Relaxed structures: Zr3Hf3N8

In Zr3Hf3N8, every Zr atom was replaced by C, Ti or Pb. Each began in the structure of Zr3Hf3N8, and the atoms and the lattice relaxed within its symmetry.

Pb3Hf3N8 (Imm2), held on the lattice of Zr3Hf3N8, relaxed in PBE:
{"group": "Imm2", "cell": {"a": 6.44, "b": 6.465, "c": 9.125}, "sites": [["Hf", "2b", 0, 0.5, 0.7504], ["Hf", "4c", 0.2471, 0, 0.878], ["N", "4c", 0.236, 0.5, 0.1398], ["N", "4c", 0.2438, 0, 0.1164], ["N", "4d", 0, 0.2313, 0.869], ["N", "4d", 0, 0.2806, 0.3742], ["Pb", "2a", 0, 0, 0.4966], ["Pb", "4d", 0, 0.2497, 0.1241]]}
